Relaxed structures: NbMoCN

The amount of O in NbMoCN was varied, by putting it in place of one C atom in cells of 36 and 16 atoms. In each cell the atoms and the lattice relaxed.

O substituting for C in NbMoCN (P3m1), 11.1% O, relaxed in PBE (VASP):
{"group": "R3m", "cell": {"a": 8.899, "c": 16.602}, "sites": [["C", "3a", 0, 0, 0.0037], ["C", "3a", 0, 0, 0.3361], ["C", "18c", 0.0015, 0.3348, 0.3367], ["Mo", "9b", 0.219, 0.438, 0.4178], ["Mo", "9b", 0.2216, 0.4431, 0.7488], ["Mo", "9b", 0.2217, 0.4433, 0.0815], ["N", "3a", 0, 0, 0.1639], ["N", "3a", 0, 0, 0.4976], ["N", "3a", 0, 0, 0.8274], ["N", "18c", 0.0005, 0.3334, 0.1644], ["Nb", "9b", 0.1083, 0.5542, 0.2489], ["Nb", "9b", 0.1107, 0.5553, 0.9183], ["Nb", "9b", 0.1111, 0.5556, 0.5849], ["O", "3a", 0, 0, 0.6646]]}

O substituting for C in NbMoCN (P3m1), 25% O, relaxed in PBE (VASP):
{"group": "P3m1", "cell": {"a": 5.942, "c": 5.537}, "sites": [["C", "3d", 0.5001, 0.0002, 0.0104], ["Mo", "1c", "2/3", "1/3", 0.245], ["Mo", "3d", 0.1715, 0.343, 0.2516], ["N", "1a", 0, 0, 0.4849], ["N", "3d", 0.5004, 0.0007, 0.4965], ["Nb", "1b", "1/3", "2/3", 0.7586], ["Nb", "3d", 0.3374, 0.1687, 0.748], ["O", "1a", 0, 0, 0.992]]}
